Relaxed structures: CsKNa2Te2

Films of CsKNa2Te2 with (10-10) faces were cut to different thicknesses. Each has the bulk's composition, and bare surfaces. Indices refer to the conventional cell of the ordered crystal (P-3m1). The in-plane lattice was held at the bulk's, and all atoms relaxed.

The (10-10) surface of CsKNa2Te2 (P-3m1), 4.6 Å film, relaxed in HSE06 (VASP):
6
Lattice="5.3883 0.0001 0 -0.0001 9.0322 0 0 0 16.0872" pbc="T T F"
Na 0 3.821 6.241
Te 0 6.591 7.219
Cs 2.694 0 8.044
K 2.694 4.516 8.044
Te 0 2.441 8.868
Na 0 5.212 9.846

The (10-10) surface of CsKNa2Te2 (P-3m1), 4.6 Å film, relaxed in PBEsol (VASP):
6
Lattice="5.347 0.0001 0 -0.0001 8.8131 0 0 0 16.0872" pbc="T T F"
Na 0 3.66 6.249
Te 0 6.45 7.168
Cs 2.673 0 8.044
K 2.673 4.407 8.044
Te 0 2.363 8.919
Na 0 5.153 9.838

The (10-10) surface of CsKNa2Te2 (P-3m1), 4.6 Å film, relaxed in r2SCAN (VASP):
6
Lattice="5.384 0.0001 0 -0.0001 9.0125 0 0 0 16.0872" pbc="T T F"
Na 0 3.783 6.246
Te 0 6.569 7.183
Cs 2.692 0 8.044
K 2.692 4.506 8.044
Te 0 2.443 8.904
Na 0 5.229 9.841

The (10-10) surface of CsKNa2Te2 (P-3m1), 9.3 Å film, relaxed in HSE06 (VASP):
12
Lattice="5.3883 0.0001 0 -0.0001 9.0322 0 0 0 20.7178" pbc="T T F"
Na 0 3.813 6.439
Te 0 6.675 6.824
Cs 2.694 0.024 7.804
K 2.694 5.046 8.228
Te 0 2.622 9.208
Na 0 6.269 9.862
Na 2.694 2.764 10.856
Te 2.694 6.41 11.51
K 0 3.987 12.49
Cs 0 9.008 12.914
Te 2.694 2.357 13.894
Na 2.694 5.219 14.279

The (10-10) surface of CsKNa2Te2 (P-3m1), 9.3 Å film, relaxed in PBEsol (VASP):
12
Lattice="5.347 0.0001 0 -0.0001 8.8131 0 0 0 20.7178" pbc="T T F"
Na 0 3.61 6.447
Te 0 6.486 6.811
Cs 2.673 8.775 7.973
K 2.673 4.879 8.189
Te 0 2.53 9.273
Na 0 6.046 9.827
Na 2.673 2.767 10.891
Te 2.673 6.283 11.444
K 0 3.935 12.529
Cs 0 0.039 12.744
Te 2.673 2.327 13.907
Na 2.673 5.203 14.271

The (10-10) surface of CsKNa2Te2 (P-3m1), 9.3 Å film, relaxed in r2SCAN (VASP):
12
Lattice="5.384 0.0001 0 -0.0001 9.0125 0 0 0 20.7178" pbc="T T F"
Na 0 3.69 6.465
Te 0 6.582 6.793
Cs 2.692 8.96 7.91
K 2.692 4.985 8.192
Te 0 2.591 9.274
Na 0 6.191 9.833
Na 2.692 2.821 10.885
Te 2.692 6.422 11.443
K 0 4.028 12.526
Cs 0 0.053 12.808
Te 2.692 2.43 13.925
Na 2.692 5.323 14.253

The (10-10) surface of CsKNa2Te2 (P-3m1), 18.5 Å film, relaxed in HSE06 (VASP):
24
Lattice="5.3883 0.0001 0 -0.0001 9.0322 0 0 0 29.979" pbc="T T F"
Na 0 3.716 6.46
Te 0 6.623 6.641
Cs 2.694 8.997 7.93
K 2.694 5.042 8.023
Te 0 2.695 9.343
Na 0 6.151 9.639
Na 2.694 3.129 10.962
Te 2.694 6.502 11.22
K 0 4.54 12.639
Cs 0 0.039 12.672
Te 2.694 2.629 14.13
Na 2.694 5.968 14.269
Na 0 3.064 15.71
Te 0 6.403 15.849
K 2.694 4.492 17.339
Cs 2.694 8.993 17.307
Te 0 2.531 18.759
Na 0 5.904 19.017
Na 2.694 2.882 20.34
Te 2.694 6.337 20.636
Cs 0 0.036 22.049
K 0 3.99 21.956
Te 2.694 2.409 23.338
Na 2.694 5.317 23.519

The (10-10) surface of CsKNa2Te2 (P-3m1), 18.5 Å film, relaxed in PBEsol (VASP):
24
Lattice="5.347 0.0001 0 -0.0001 8.8131 0 0 0 29.979" pbc="T T F"
Na 0 3.542 6.502
Te 0 6.447 6.701
Cs 2.673 8.752 8.022
K 2.673 4.867 8.083
Te 0 2.573 9.409
Na 0 5.99 9.685
Na 2.673 2.993 11.007
Te 2.673 6.347 11.242
Cs 0 0.028 12.685
K 0 4.417 12.665
Te 2.673 2.533 14.148
Na 2.673 5.859 14.274
Na 0 2.955 15.705
Te 0 6.28 15.831
K 2.673 4.397 17.314
Cs 2.673 8.786 17.294
Te 0 2.466 18.737
Na 0 5.82 18.972
Na 2.673 2.823 20.293
Te 2.673 6.241 20.57
K 0 3.947 21.896
Cs 0 0.061 21.957
Te 2.673 2.366 23.278
Na 2.673 5.272 23.477

The (10-10) surface of CsKNa2Te2 (P-3m1), 18.5 Å film, relaxed in r2SCAN (VASP):
24
Lattice="5.384 0.0001 0 -0.0001 9.0125 0 0 0 29.979" pbc="T T F"
Na 0 3.683 6.464
Te 0 6.595 6.643
Cs 2.692 8.974 7.934
K 2.692 5.013 8.036
Te 0 2.687 9.36
Na 0 6.12 9.645
Na 2.692 3.094 10.963
Te 2.692 6.474 11.218
K 0 4.522 12.639
Cs 0 0.033 12.676
Te 2.692 2.625 14.137
Na 2.692 5.937 14.27
Na 0 3.076 15.709
Te 0 6.388 15.842
K 2.692 4.491 17.34
Cs 2.692 8.98 17.303
Te 0 2.538 18.761
Na 0 5.919 19.016
Na 2.692 2.893 20.334
Te 2.692 6.326 20.619
K 0 4 21.943
Cs 0 0.039 22.045
Te 2.692 2.418 23.336
Na 2.692 5.33 23.515
